Crystal record: Hg4S3Se (P3m1)

This crystal was built from Zn4S3Se (P3m1; itself made from ZnS by substitution) by replacing Zn by Hg.

Our DFT code relaxed the cell in PBEsol, with our DFT code's soft PAW datasets, plane waves to 420 eV, Gaussian smearing of 0.02 eV. That geometry also served for the hybrid HSE06 (VASP). A copy was also relaxed with the machine-learned potential PET-MAD-S 1.6 and r2SCAN (our DFT code).

Computing times, on virtual CPUs of a shared Intel Xeon (Granite Rapids) server
Method | k-points | One run
PBEsol (our DFT code) | 8×8×2 | 74 s on 1 CPU
r2SCAN (our DFT code) | 8×8×2 | 1.7 min on 1 CPU
HSE06 (VASP) | 4×4×1 | not given
PET-MAD-S 1.6 | n/a | under 1 s on 1 CPU
One run is the wall time to compute the 8-atom cell from scratch, at fixed geometry with those k-points, plus any analysis of its bands, orbitals and charges, which differs between methods.

Spin-orbit coupling is left out of the properties listed below, though the crystal holds Hg. The formation energy's elemental references include the S8 molecule.

The crystal is trigonal (P3m1). Its primitive cell in POSCAR format:
Hg4S3Se
1.0
2.0988 -3.6352 0
-4.1976 0 0
0 0 -13.7362
S Hg Se
3 4 1
Direct
0.6667 0.3333 0.0617
0 0 0.3069
0 0 0.817
0.6667 0.3333 0.2477
0.3333 0.6667 0.7582
0 0 0.4911
0 0 0.0028
0.3333 0.6667 0.5645

At 0 K, PBEsol finds no imaginary vibration at the zone centre.

Band gap (eV): PBEsol gives 0.00, HSE06 gives 0.16, r2SCAN gives 0.00
Formation energy (eV/atom): PBEsol gives −0.196, PET-MAD-S 1.6 gives −0.229, r2SCAN gives −0.229
Volume per atom (Å³): PBEsol gives 26.20, PET-MAD-S 1.6 gives 27.03, r2SCAN gives 26.90
Bulk modulus (GPa): PBEsol gives 57, PET-MAD-S 1.6 gives 52, r2SCAN gives 56
Highest TO phonon at Γ (cm⁻¹): PBEsol gives 275, PET-MAD-S 1.6 gives 270, r2SCAN gives 274

It has no band gap in PBEsol. The force field Stillinger-Weber disagrees on the highest TO phonon at Γ, giving 345 cm⁻¹.